Relaxed structures: B4NP2As

Films of B4NP2As with (010) faces were cut to different thicknesses. Each has the bulk's composition, and bare surfaces. Indices refer to the conventional cell of the ordered crystal (Cm). The in-plane lattice was held at the bulk's, and all atoms relaxed.

B4NP2As (Cm), relaxed in PBEsol:
{"group": "Cm", "cell": {"a": 5.735, "b": 2.998, "c": 10.556, "beta": 104.6}, "sites": [["As", "2a", 0.1076, 0, 0.179], ["B", "2a", 0.0147, 0, 0.9771], ["B", "2a", 0.1065, 0.5, 0.513], ["B", "2a", 0.2178, 0, 0.7229], ["B", "2a", 0.3202, 0.5, 0.2543], ["N", "2a", 0.1828, 0.5, 0.6652], ["P", "2a", 0.3124, 0, 0.9132], ["P", "2a", 0.4001, 0.5, 0.443]]}

The (010) surface of B4NP2As (Cm), 4.6 Å film, relaxed in r2SCAN:
24
Lattice="10.5719 -0.0015 0 -1.4501 5.5688 0 0 0 16.036" pbc="T T F"
P 4.001 2.379 6.242
As 1.021 3.464 6.154
P 8.352 4.128 6.343
B 2.218 1.943 6.68
B 9.737 2.884 6.727
B 5.296 1.087 6.778
N 6.615 1.652 6.778
B 6.791 3.167 6.938
As 1.677 0.471 8.018
B 7.376 1.357 8.018
P 9.313 1.452 8.018
B 4.502 3.425 8.018
N 5.959 3.741 8.018
B 1.542 4.482 8.018
P 3.412 5.13 8.018
B 8.81 5.266 8.018
B 6.791 3.167 9.098
B 5.296 1.087 9.258
N 6.615 1.652 9.258
B 9.737 2.884 9.309
B 2.218 1.943 9.355
P 8.352 4.128 9.693
P 4.001 2.379 9.794
As 1.021 3.464 9.882

The (010) surface of B4NP2As (Cm), 4.6 Å film, relaxed in PBEsol:
24
Lattice="10.5544 0.0026 0 -1.4455 5.5502 0 0 0 16.036" pbc="T T F"
As 1.025 3.47 6.149
P 3.979 2.362 6.298
P 8.346 4.113 6.372
B 2.195 1.952 6.725
B 5.295 1.069 6.79
N 6.598 1.643 6.768
B 9.746 2.905 6.779
B 6.796 3.144 6.969
As 1.66 0.449 8.018
B 7.377 1.402 8.018
P 9.308 1.46 8.018
B 4.488 3.408 8.018
N 5.925 3.728 8.018
B 1.55 4.45 8.018
P 3.401 5.108 8.018
B 8.793 5.245 8.018
B 6.796 3.144 9.067
B 5.295 1.069 9.246
N 6.598 1.643 9.268
B 2.195 1.952 9.311
B 9.746 2.905 9.257
P 3.979 2.362 9.738
P 8.346 4.113 9.664
As 1.025 3.47 9.887

The (010) surface of B4NP2As (Cm), 6.1 Å film, relaxed in r2SCAN:
32
Lattice="10.5719 -0.0015 0 -1.4501 5.5688 0 0 0 17.5539" pbc="T T F"
As 0.979 3.414 6.098
P 4.046 2.442 6.256
P 8.355 4.103 6.468
B 2.256 1.985 6.635
B 9.725 2.841 6.73
B 5.252 1.13 6.9
N 6.571 1.673 7.027
B 6.84 3.14 7.155
As 1.741 0.54 7.915
B 1.495 4.488 7.893
B 8.902 5.409 7.944
P 9.293 1.489 7.995
B 4.489 3.495 7.994
P 3.332 5.117 7.95
N 5.988 3.799 8.12
B 7.356 1.278 8.194
N 6.713 1.014 9.434
B 6.631 4.063 9.36
B 5.214 0.71 9.559
P 4.058 2.332 9.604
B 9.627 2.625 9.61
As 1.016 3.324 9.639
P 8.568 4.274 9.559
B 2.22 1.703 9.661
B 7.565 0.355 10.399
N 5.845 4.457 10.527
B 4.527 3.915 10.654
B 10.45 0.057 10.824
B 1.531 4.769 10.919
P 9.08 1.319 11.086
P 3.321 5.227 11.298
As 1.704 0.63 11.456

The (010) surface of B4NP2As (Cm), 6.1 Å film, relaxed in PBEsol:
32
Lattice="10.5544 0.0026 0 -1.4455 5.5502 0 0 0 17.5539" pbc="T T F"
As 0.98 3.415 6.106
P 4.035 2.447 6.268
P 8.352 4.089 6.499
B 2.252 1.988 6.654
B 9.722 2.833 6.748
B 5.232 1.126 6.913
N 6.553 1.666 7.024
B 6.835 3.126 7.168
As 1.737 0.537 7.92
B 1.495 4.467 7.903
P 9.281 1.481 8
B 4.481 3.484 7.999
P 3.324 5.098 7.958
B 8.894 5.393 7.953
N 5.973 3.792 8.122
B 7.347 1.283 8.194
N 6.695 1.017 9.432
B 6.624 4.058 9.36
B 5.204 0.709 9.555
P 4.047 2.323 9.596
B 9.617 2.618 9.601
As 1.015 3.312 9.634
P 8.559 4.256 9.554
B 2.218 1.692 9.651
B 7.558 0.351 10.386
N 5.83 4.441 10.53
B 4.509 3.901 10.641
B 10.445 0.058 10.806
B 1.529 4.763 10.9
P 9.075 1.314 11.055
P 3.312 5.223 11.286
As 1.703 0.64 11.447

The (010) surface of B4NP2As (Cm), 7.6 Å film, relaxed in r2SCAN:
40
Lattice="10.5719 -0.0015 0 -1.4501 5.5688 0 0 0 19.0719" pbc="T T F"
As 0.973 3.428 6.033
P 4.081 2.434 6.249
P 8.289 4.123 6.473
B 2.263 1.999 6.574
B 9.702 2.896 6.708
B 5.282 1.131 6.932
N 6.58 1.687 7.151
B 6.824 3.178 7.28
As 1.718 0.526 7.824
B 1.514 4.503 7.829
P 3.361 5.093 7.916
B 8.87 5.428 7.912
P 9.309 1.535 7.99
B 4.481 3.464 8.027
N 5.955 3.829 8.243
B 7.395 1.234 8.268
B 5.224 0.643 9.536
N 6.773 0.948 9.536
B 2.17 1.671 9.536
P 4.002 2.269 9.536
B 9.708 2.754 9.536
As 1.086 3.397 9.536
B 6.57 4.02 9.536
P 8.545 4.393 9.536
B 7.395 1.234 10.804
N 5.955 3.829 10.829
B 4.481 3.464 11.045
P 9.309 1.535 11.082
As 1.718 0.526 11.248
B 1.514 4.503 11.242
P 3.361 5.093 11.156
B 8.87 5.428 11.16
B 6.824 3.178 11.792
N 6.58 1.687 11.921
B 5.282 1.131 12.14
B 9.702 2.896 12.364
B 2.263 1.999 12.497
P 8.289 4.123 12.599
P 4.081 2.434 12.823
As 0.973 3.428 13.039

The (010) surface of B4NP2As (Cm), 7.6 Å film, relaxed in PBEsol:
40
Lattice="10.5544 0.0026 0 -1.4455 5.5502 0 0 0 19.0719" pbc="T T F"
As 0.973 3.429 6.041
P 4.069 2.438 6.268
P 8.285 4.109 6.5
B 2.256 2.005 6.599
B 9.699 2.893 6.73
B 5.26 1.129 6.952
N 6.563 1.681 7.154
B 6.821 3.164 7.295
As 1.714 0.522 7.83
B 1.514 4.481 7.836
P 3.352 5.073 7.925
B 8.861 5.411 7.92
P 9.298 1.529 7.999
B 4.474 3.454 8.032
N 5.94 3.826 8.244
B 7.387 1.23 8.269
B 5.218 0.647 9.536
N 6.758 0.945 9.536
B 2.169 1.663 9.536
P 3.998 2.263 9.536
B 9.694 2.748 9.536
As 1.087 3.385 9.536
B 6.563 4.019 9.536
P 8.535 4.374 9.536
B 7.387 1.23 10.803
N 5.94 3.826 10.827
B 4.474 3.454 11.04
P 9.298 1.529 11.073
P 3.352 5.073 11.147
As 1.714 0.522 11.242
B 1.514 4.481 11.236
B 8.861 5.411 11.152
B 6.821 3.164 11.777
N 6.563 1.681 11.918
B 5.26 1.129 12.12
B 9.699 2.893 12.342
B 2.256 2.005 12.473
P 8.285 4.109 12.572
P 4.069 2.438 12.804
As 0.973 3.429 13.031
